Relaxed structures: ZrS3

In ZrS3, one S atom in 24 (site 1 of 3) was replaced by C, Mn or Co. All runs used one cell of 32 atoms, in which the atoms and the lattice relaxed.

ZrS3 (P21/m), relaxed in r2SCAN+rVV10:
{"group": "P2_1/m", "cell": {"a": 5.148, "b": 3.637, "c": 9.008, "beta": 97.38}, "sites": [["S", "2e", 0.0273, 0.75, 0.8286], ["S", "2e", 0.2625, 0.25, 0.5545], ["S", "2e", 0.3741, 0.25, 0.1681], ["Zr", "2e", 0.2155, 0.75, 0.3452]]}

C substituting for S (site 1 of 3) in ZrS3 (P21/m), 1 in 24, relaxed in r2SCAN+rVV10:
32
Lattice="-5.1218 7.3461 0.0095 -5.1218 -7.3461 0.0095 3.9313 0 8.9008" pbc="T T T"
S -3.407 -2.773 1.52
S -8.529 0.936 1.53
S -3.387 0.935 1.513
S -3.387 4.575 1.513
S -5.475 -2.761 1.565
S -5.456 0.934 1.557
S -0.353 0.924 1.555
S -5.456 4.575 1.557
Zr -4.436 -4.591 3.126
Zr -4.405 -0.917 3.079
Zr -4.398 2.755 3.116
Zr -4.405 6.427 3.079
S -1.862 -4.591 3.994
S -1.841 -0.966 3.958
S -6.963 -0.871 3.968
S -1.862 2.755 4.019
S 0.696 0.884 4.941
S -4.426 -2.721 4.95
S -4.419 0.916 4.978
S -4.419 4.594 4.978
Zr -1.879 -2.778 5.86
Zr -1.881 0.789 5.862
Zr -7 0.942 5.869
Zr -1.881 4.72 5.862
C -1.272 2.755 6.641
S -2.969 -4.591 7.378
S -0.89 -4.591 7.445
S -5.946 -0.888 7.445
S -0.824 -0.949 7.435
S -2.897 -1 7.473
S 2.225 -0.837 7.463
S -2.718 2.755 7.499

C substituting for S (site 1 of 3) in ZrS3 (P21/m), 1 in 24, relaxed in rVV10:
32
Lattice="-5.1622 7.4141 -0.0098 -5.1622 -7.4141 -0.0098 3.996 0 8.9566" pbc="T T T"
S -5.501 -2.786 1.538
S -3.403 -2.799 1.486
S -8.565 0.945 1.477
S -5.484 0.944 1.526
S -3.385 0.944 1.474
S -0.339 0.933 1.548
S -5.484 4.617 1.526
S -3.385 4.617 1.474
Zr -4.448 -4.634 3.113
Zr -4.416 -0.925 3.062
Zr -4.411 2.78 3.097
Zr -4.416 6.486 3.062
S -1.859 -4.634 4.006
S -1.836 -0.972 3.97
S -6.998 -0.882 3.96
S -1.861 2.78 4.022
S -4.445 -2.746 4.957
S -4.437 0.926 4.983
S 0.717 0.892 4.967
S -4.437 4.635 4.983
Zr -1.882 -6.464 5.892
Zr -1.882 -2.803 5.892
Zr -1.885 0.8 5.896
Zr -1.885 4.76 5.896
C -1.277 2.78 6.7
S -2.99 -4.634 7.425
S -0.88 -4.634 7.492
S -2.913 -1.009 7.525
S -0.81 -0.953 7.476
S -5.972 -0.9 7.466
S 2.249 -0.845 7.535
S -2.733 2.78 7.566

Mn substituting for S (site 1 of 3) in ZrS3 (P21/m), 1 in 24, spin-polarized, relaxed in r2SCAN+rVV10:
32
Lattice="-4.9909 7.2487 -0.1074 -4.9909 -7.2487 -0.1074 4.0342 0 9.1503" pbc="T T T"
Mn -4.055 2.718 0.031
S -8.075 0.912 1.321
S -5.364 -2.709 1.399
S -3.084 -2.725 1.429
S -5.419 0.957 1.425
S -5.419 4.48 1.425
S -2.995 0.943 1.46
S -0.373 0.896 1.507
S -2.995 4.493 1.46
Zr -4.253 -4.53 2.905
Zr -4.245 -0.893 2.891
Zr -4.245 6.33 2.891
Zr -4.252 2.718 3.027
S -6.761 -0.843 3.826
S -1.77 -0.969 3.933
S -1.792 -4.53 4.024
S -1.77 2.718 3.979
S -4.299 -2.705 4.826
S -4.285 0.897 4.897
S 0.692 0.893 4.933
S -4.285 4.539 4.897
Zr -1.804 0.84 5.769
Zr -1.804 4.597 5.769
Zr -1.839 -6.351 5.868
Zr -1.839 -2.71 5.868
S -5.769 -0.937 7.3
S -3.017 -4.53 7.357
S -2.842 -0.862 7.446
S -0.778 -0.875 7.407
S -0.935 -4.53 7.534
S -1.672 2.718 7.459
S 2.149 -0.95 7.554

Mn substituting for S (site 1 of 3) in ZrS3 (P21/m), 1 in 24, spin-polarized, relaxed in rVV10:
32
Lattice="-5.0569 7.3237 -0.1439 -5.0569 -7.3237 -0.1439 4.1537 0 9.1914" pbc="T T T"
Mn -4.12 2.746 0.052
S -8.142 0.924 1.234
S -5.373 -2.736 1.34
S -3.085 -2.755 1.378
S -2.998 0.949 1.41
S -5.437 0.958 1.355
S -5.437 4.535 1.355
S -2.998 4.543 1.41
S -0.316 0.905 1.484
Zr -4.271 -4.577 2.872
Zr -4.257 -0.898 2.857
Zr -4.257 6.391 2.857
Zr -4.268 2.746 2.978
S -6.814 -0.855 3.78
S -1.757 -0.976 3.924
S -1.783 -4.577 4.009
S -1.764 2.746 3.969
S -4.33 -2.731 4.807
S -4.312 0.912 4.882
S -4.312 4.581 4.882
S 0.727 0.9 4.951
Zr -1.807 0.854 5.783
Zr -1.807 4.639 5.783
Zr -1.848 -6.415 5.874
Zr -1.848 -2.74 5.874
S -5.84 -0.935 7.289
S -3.056 -4.577 7.37
S -0.783 -0.896 7.433
S -0.934 -4.577 7.547
S -2.879 -0.865 7.456
S -1.586 2.746 7.473
S 2.178 -0.965 7.6

Co substituting for S (site 1 of 3) in ZrS3 (P21/m), 1 in 24, spin-polarized, relaxed in r2SCAN+rVV10:
32
Lattice="-5.1159 7.2798 -0.0083 -5.1159 -7.2798 -0.0083 3.9569 0 8.9445" pbc="T T T"
S -3.487 -2.739 1.516
S -8.603 0.919 1.507
S -3.482 0.91 1.521
S -3.482 4.55 1.521
S -5.551 -2.74 1.557
S -5.55 0.903 1.572
S -0.435 0.92 1.565
S -5.55 4.557 1.572
Zr -4.505 -4.55 3.137
Zr -4.497 -0.918 3.097
Zr 0.619 -0.902 3.105
Zr -4.499 2.73 3.112
S -1.953 -4.55 4.048
S -1.941 -0.988 3.988
S -7.057 -0.832 3.98
S -1.954 2.73 3.988
S -4.504 -2.691 5.02
S -4.482 0.926 5.007
S 0.612 0.871 5.028
S -4.482 4.533 5.007
Zr -1.917 0.841 5.819
Zr -1.917 4.619 5.819
Zr -1.939 -6.351 5.936
Zr -1.939 -2.748 5.936
Co 0.317 2.73 6.215
S -0.83 -4.55 7.397
S -6.006 -0.911 7.445
S -1.562 2.73 7.442
S 2.162 -0.952 7.49
S -2.954 -0.867 7.482
S -0.89 -0.909 7.453
S -3.023 -4.55 7.575

Co substituting for S (site 1 of 3) in ZrS3 (P21/m), 1 in 24, spin-polarized, relaxed in rVV10:
32
Lattice="-5.158 7.3551 -0.0269 -5.158 -7.3551 -0.0269 4.022 0 8.9896" pbc="T T T"
S -5.582 -2.771 1.533
S -3.488 -2.769 1.48
S -8.646 0.931 1.453
S -5.58 0.918 1.537
S -3.481 0.922 1.48
S -5.58 4.599 1.537
S -3.481 4.594 1.48
S -0.424 0.932 1.56
Zr -4.519 -4.597 3.119
Zr -4.513 -0.92 3.072
Zr 0.645 -0.918 3.099
Zr -4.513 2.758 3.094
S -1.939 -1 3.994
S -7.097 -0.838 3.967
S -1.949 2.758 3.996
S -1.95 -4.597 4.055
S -4.521 -2.714 5.025
S -4.498 0.935 5.007
S -4.498 4.582 5.007
S 0.637 0.875 5.052
Zr -1.916 0.846 5.846
Zr -1.916 4.67 5.846
Zr -1.937 -6.411 5.972
Zr -1.937 -2.783 5.972
Co 0.296 2.758 6.252
S -0.802 -4.597 7.435
S -6.031 -0.919 7.467
S -2.968 -0.879 7.53
S -0.873 -0.92 7.494
S -1.599 2.758 7.486
S -3.076 -4.597 7.595
S 2.19 -0.959 7.557
